Hexagonal Zr12C6AsP2Se3 from first principles

This crystal was built from Ti4C2PSe (P-6m2) by replacing Ti by Zr, then replacing 33.3% of the P by As in an ordered pattern.

How was it computed?
The geometry is from r2SCAN (our DFT code, 500 eV cutoff) under symmetry constraints. Values from the hybrid HSE06 (our DFT code), PBEsol (our DFT code) and the machine-learned potential SevenNet-0 follow a separate relaxation.

Computing times, on virtual CPUs of a shared AMD EPYC server
Method | k-points | One run
r2SCAN (our DFT code) | 6×6×3 | 2.4 min on 1 CPU
r2SCAN (VASP) | 6×6×3 | not given
PBEsol (our DFT code) | 6×6×3 | 72 s on 1 CPU
r2SCAN+SOC (our DFT code) | 6×6×3 | 92 s on 4 CPUs
HSE06 (our DFT code) | 6×6×3 | 77 s on 12 CPUs
SevenNet-0 | n/a | under 1 s on 1 CPU
One run is the wall time to compute the 24-atom cell from scratch, at fixed geometry with those k-points, plus any analysis of its bands, orbitals and charges, which differs between methods.

The formation energy's elemental references include diamond-cubic C and orthorhombic P. HSE06 tends to make a metal's bands too wide and its moments too large, so a GGA is often nearer to measurement. The density of states is a broadened average over interpolated bands, and can be 20% or more from the value at the Fermi level itself.

Where are the atoms?
data_Zr12C6AsP2Se3
_symmetry_space_group_name_H-M 'P-62m'
_symmetry_Int_Tables_number 189
_cell_length_a 6.019
_cell_length_b 6.019
_cell_length_c 12.448
_cell_angle_alpha 90
_cell_angle_beta 90
_cell_angle_gamma 120
loop_
_atom_site_label
_atom_site_fract_x
_atom_site_fract_y
_atom_site_fract_z
C1 0 0.3326 0.2475
As1 0 0 0
P1 0.3333 0.6667 0
Zr1 0 0 0.3436
Zr2 0.3333 0.6667 0.3442
Zr3 0 0.6625 0.1448
Se1 0 0.6669 0.5

What does the calculation predict?
Method | Formation energy (eV/atom) | Volume per atom (Å³) | Bulk modulus (GPa) | Density of states within 0.4 eV of E_F (states/eV per atom)
r2SCAN | −1.331 | 16.28 | n/a | 0.34
HSE06 | −1.315 | 16.01 | n/a | 0.29
PBEsol | −1.233 | 15.78 | n/a | 0.38
SevenNet-0 | −1.152 | 16.45 | 154 | n/a

It has no band gap in r2SCAN, and the states at the Fermi level are mainly Zr d. It has none in HSE06 either.

What is known of its stability?
At 0 K, SevenNet-0 finds no imaginary vibration at the zone centre.